Relaxed structures: S

In pure S, a fraction x of the S atoms was replaced by Se. Every composition used one cell of 8 atoms, and the atoms and the lattice relaxed.

S (C2221), relaxed in r2SCAN+D3(BJ) (our DFT code):
{"group": "C222_1", "cell": {"a": 5.255, "b": 7.934, "c": 4.791}, "sites": [["S", "8c", 0.1685, 0.0973, 0.6565]]}

S (C2221), relaxed in PBEsol+D3(BJ) (VASP):
{"group": "C222_1", "cell": {"a": 4.975, "b": 7.806, "c": 4.459}, "sites": [["S", "8c", 0.1844, 0.1013, 0.6727]]}

SeS3 (P1), relaxed in HSE06+D3 (VASP):
8
Lattice="5.5221 0.0065 -0.1259 -2.6482 -4.2537 -4.8805 2.8843 4.3128 -5.0563" pbc="T T T"
S 0.996 -0.824 -8.206
Se 1.129 0.832 -6.724
S 2.033 -3.414 -5.652
S 4.8 0.869 -5.74
S 7.476 3.566 -4.512
S 4.71 -0.717 -4.424
S 0.878 -0.853 -3.238
Se 1.011 0.803 -1.755

SeS3 (P1), relaxed in rVV10 (our DFT code):
8
Lattice="5.2481 0.022 -0.1247 -2.5243 -4.147 -4.6648 2.757 4.1846 -4.8208" pbc="T T T"
S 1.092 -0.852 -7.96
Se 1.185 0.881 -6.278
S 1.779 -3.298 -5.564
S 4.42 0.867 -5.642
S 7.021 3.407 -4.161
S 4.381 -0.758 -4.083
S 0.976 -0.871 -3.217
Se 1.069 0.862 -1.536

SeS3 (P1), relaxed in r2SCAN+D3(BJ) (our DFT code):
8
Lattice="5.3232 0.0324 -0.1224 -2.5742 -4.0485 -4.797 2.8004 4.0617 -4.9306" pbc="T T T"
S 1.045 -0.841 -8.108
Se 1.15 0.811 -6.496
S 1.851 -3.213 -5.655
S 4.538 0.842 -5.722
S 7.166 3.341 -4.304
S 4.478 -0.714 -4.238
S 0.932 -0.848 -3.244
Se 1.037 0.805 -1.633

SeS3 (P1), relaxed in PBEsol+D3(BJ) (VASP):
8
Lattice="5.0323 0.0282 -0.1666 -2.3835 -3.9669 -4.403 2.6931 4.0181 -4.6109" pbc="T T T"
S 1.154 -0.83 -7.567
Se 1.236 0.88 -5.945
S 4.251 0.865 -5.43
S 1.712 -3.127 -5.326
S 6.737 3.262 -4.031
S 4.199 -0.731 -3.927
S 0.999 -0.856 -3.06
Se 1.081 0.854 -1.438

SeS3 (P1), relaxed in LDA (CP2K):
8
Lattice="5.0328 0.0257 -0.142 -2.4027 -4.0521 -4.3697 2.6696 4.1303 -4.5748" pbc="T T T"
S 1.121 -0.821 -7.518
Se 1.206 0.916 -5.898
S 4.221 0.889 -5.359
S 1.685 -3.202 -5.256
S 6.72 3.354 -3.973
S 4.184 -0.737 -3.871
S 0.988 -0.86 -3.045
Se 1.073 0.877 -1.426

Se5S3 (P1), relaxed in rVV10 (our DFT code):
8
Lattice="5.3436 0.0043 -0.0484 -2.6296 -4.2751 -4.7932 2.7203 4.2883 -4.8525" pbc="T T T"
Se 1.157 -0.909 -8.064
Se 1.13 0.963 -6.332
S 4.417 0.922 -5.724
Se 1.642 -3.409 -5.619
Se 4.285 -0.856 -4.098
S 7.088 3.409 -4.027
S 0.953 -0.902 -3.278
Se 1.065 0.851 -1.635

Se5S3 (P1), relaxed in r2SCAN+D3(BJ) (our DFT code):
8
Lattice="5.3996 0.0126 -0.039 -2.6735 -4.1646 -4.9263 2.7461 4.1642 -4.9646" pbc="T T T"
Se 1.131 -0.867 -8.23
Se 1.107 0.906 -6.526
S 4.51 0.896 -5.831
Se 1.691 -3.345 -5.704
Se 4.344 -0.789 -4.247
S 7.226 3.332 -4.134
S 0.878 -0.874 -3.319
Se 1.003 0.789 -1.728

Se5S3 (P1), relaxed in PBEsol+D3(BJ) (VASP) (doubtful: it relaxed to a cell whose proportions differ from the given one's by over 8%):
8
Lattice="5.0994 -0.003 -0.081 -2.4711 -4.2153 -4.3551 2.6245 4.2307 -4.4486" pbc="T T T"
Se 1.2 -0.942 -7.362
Se 1.174 0.976 -5.777
S 4.216 0.923 -5.271
Se 1.551 -3.325 -5.151
Se 4.077 -0.886 -3.779
S 6.731 3.326 -3.738
S 0.986 -0.911 -2.981
Se 1.078 0.889 -1.48

Se3S (P1), relaxed in rVV10 (our DFT code):
8
Lattice="5.3862 0.0064 -0.0887 -2.6142 -4.311 -4.7769 2.7814 4.3511 -4.8983" pbc="T T T"
Se 1.191 -0.902 -8.126
Se 1.166 0.978 -6.408
Se 1.678 -3.424 -5.667
Se 4.376 0.907 -5.728
S 7.156 3.462 -4.164
S 4.458 -0.869 -4.103
Se 1.107 -0.923 -3.289
Se 1.083 0.958 -1.57

Se3S (P1), relaxed in LDA (CP2K) (doubtful: it relaxed to a cell whose proportions differ from the given one's by over 8%):
8
Lattice="5.1577 0.0586 -0.1396 -2.4885 -4.3153 -4.3472 2.7554 4.3946 -4.5504" pbc="T T T"
Se 1.266 -0.907 -7.466
Se 1.245 1.02 -5.885
Se 4.209 1.015 -5.324
Se 1.587 -3.34 -5.223
S 6.886 3.543 -3.949
S 4.264 -0.812 -3.848
Se 1.132 -0.947 -3.017
Se 1.111 0.98 -1.436

Se (C2221), relaxed in HSE06+D3 (VASP):
{"group": "C222_1", "cell": {"a": 5.598, "b": 8.881, "c": 5.066}, "sites": [["Se", "8c", 0.1849, 0.1006, 0.6575]]}

Se (C2221), relaxed in rVV10 (our DFT code):
{"group": "C222_1", "cell": {"a": 5.438, "b": 8.913, "c": 4.831}, "sites": [["Se", "8c", 0.2018, 0.1079, 0.6725]]}
